Relaxed structures: MnRu2As

One point defect at a time was put into MnRu2As: Mn-on-Ru antisite; As-on-Ru antisite; H interstitial. The perfect cell has 32 atoms. Its lattice was held, and the atoms relaxed.

MnRu2As (P4/mmm), spin-polarized, relaxed in r2SCAN:
{"group": "P4/mmm", "cell": {"a": 4.19, "c": 3.09}, "sites": [["As", "1c", 0.5, 0.5, 0], ["Mn", "1a", 0, 0, 0], ["Ru", "2e", 0, 0.5, 0.5]]}

MnRu2As (P4/mmm), spin-polarized, relaxed in PBEsol:
{"group": "P4/mmm", "cell": {"a": 4.16, "c": 3.068}, "sites": [["As", "1c", 0.5, 0.5, 0], ["Mn", "1a", 0, 0, 0], ["Ru", "2e", 0, 0.5, 0.5]]}

A neutral Mn-on-Ru antisite in MnRu2As (P4/mmm), 32-atom cell, spin-polarized, relaxed in r2SCAN (doubtful):
{"group": "Immm", "cell": {"a": 8.381, "b": 8.381, "c": 12.358}, "sites": [["As", "8l", 0, 0.2513, 0.3756], ["As", "8l", 0, 0.2514, 0.1275], ["Mn", "2a", 0, 0, 0], ["Mn", "8m", 0.2485, 0, 0.1263], ["Mn", "8m", 0.2493, 0, 0.3762], ["Ru", "2b", 0, 0.5, 0.5], ["Ru", "2c", 0, 0, 0.5], ["Ru", "2d", 0, 0.5, 0], ["Ru", "4i", 0, 0, 0.2526], ["Ru", "4j", 0, 0.5, 0.2475], ["Ru", "8k", 0.25, 0.25, 0.25], ["Ru", "8n", 0.2429, 0.2474, 0]]}

A neutral Mn-on-Ru antisite in MnRu2As (P4/mmm), 32-atom cell, spin-polarized, relaxed in PBEsol:
{"group": "Immm", "cell": {"a": 8.32, "b": 8.32, "c": 12.273}, "sites": [["As", "8l", 0, 0.2439, 0.1232], ["As", "8l", 0, 0.2518, 0.3746], ["Mn", "2a", 0, 0, 0], ["Mn", "8m", 0.2452, 0, 0.1233], ["Mn", "8m", 0.249, 0.5, 0.1249], ["Ru", "2b", 0, 0.5, 0.5], ["Ru", "2c", 0, 0, 0.5], ["Ru", "2d", 0, 0.5, 0], ["Ru", "4i", 0, 0, 0.2514], ["Ru", "4j", 0, 0.5, 0.2495], ["Ru", "8k", 0.25, 0.25, 0.25], ["Ru", "8n", 0.2498, 0.2498, 0]]}

A neutral As-on-Ru antisite in MnRu2As (P4/mmm), 32-atom cell, spin-polarized, relaxed in r2SCAN:
{"group": "Immm", "cell": {"a": 8.381, "b": 8.381, "c": 12.358}, "sites": [["As", "2a", 0, 0, 0], ["As", "8l", 0, 0.2475, 0.3771], ["As", "8l", 0, 0.2686, 0.1322], ["Mn", "8m", 0.2421, 0, 0.123], ["Mn", "8m", 0.2497, 0, 0.3739], ["Ru", "2b", 0, 0.5, 0.5], ["Ru", "2c", 0, 0, 0.5], ["Ru", "2d", 0, 0.5, 0], ["Ru", "4i", 0, 0, 0.2549], ["Ru", "4j", 0, 0.5, 0.2572], ["Ru", "8k", 0.25, 0.25, 0.25], ["Ru", "8n", 0.2497, 0.2458, 0.5]]}

A neutral As-on-Ru antisite in MnRu2As (P4/mmm), 32-atom cell, spin-polarized, relaxed in PBEsol:
{"group": "Immm", "cell": {"a": 8.32, "b": 8.32, "c": 12.273}, "sites": [["As", "2a", 0, 0, 0], ["As", "8l", 0, 0.2476, 0.3771], ["As", "8l", 0, 0.2675, 0.1317], ["Mn", "8m", 0.2402, 0, 0.1223], ["Mn", "8m", 0.2492, 0.5, 0.1263], ["Ru", "2b", 0, 0.5, 0.5], ["Ru", "2c", 0, 0, 0.5], ["Ru", "2d", 0, 0.5, 0], ["Ru", "4i", 0, 0, 0.2561], ["Ru", "4j", 0, 0.5, 0.2594], ["Ru", "8k", 0.25, 0.25, 0.25], ["Ru", "8n", 0.2483, 0.2449, 0.5]]}

A neutral H interstitial in MnRu2As (P4/mmm), 32-atom cell, spin-polarized, relaxed in r2SCAN:
{"group": "Fmm2", "cell": {"a": 11.852, "b": 12.358, "c": 11.852}, "sites": [["As", "8c", 0, 0.1251, 0.6205], ["As", "8c", 0, 0.1259, 0.1185], ["As", "16e", 0.2498, 0.1253, 0.8703], ["H", "4a", 0, 0, 0.3239], ["Mn", "8c", 0, 0.1241, 0.87], ["Mn", "8c", 0, 0.1338, 0.3744], ["Mn", "16e", 0.2492, 0.1247, 0.6203], ["Ru", "8d", 0.125, 0, 0.4951], ["Ru", "8d", 0.125, 0, 0.7449], ["Ru", "8d", 0.1253, 0, 0.9955], ["Ru", "8d", 0.1264, 0, 0.2455], ["Ru", "16e", 0.1255, 0.2496, 0.7453], ["Ru", "16e", 0.1258, 0.2478, 0.9964]]}

A neutral H interstitial in MnRu2As (P4/mmm), 32-atom cell, spin-polarized, relaxed in PBEsol:
{"group": "Fmm2", "cell": {"a": 11.766, "b": 12.273, "c": 11.766}, "sites": [["As", "8c", 0, 0.1251, 0.6197], ["As", "8c", 0, 0.1255, 0.1193], ["As", "16e", 0.2498, 0.1252, 0.37], ["H", "4a", 0, 0, 0.3359], ["Mn", "8c", 0, 0.124, 0.8698], ["Mn", "8c", 0, 0.1356, 0.3732], ["Mn", "16e", 0.2494, 0.1242, 0.62], ["Ru", "8d", 0.1246, 0, 0.4943], ["Ru", "8d", 0.1251, 0, 0.7447], ["Ru", "8d", 0.1253, 0, 0.9951], ["Ru", "8d", 0.1253, 0, 0.2451], ["Ru", "16e", 0.1256, 0.249, 0.7447], ["Ru", "16e", 0.1259, 0.2476, 0.9961]]}
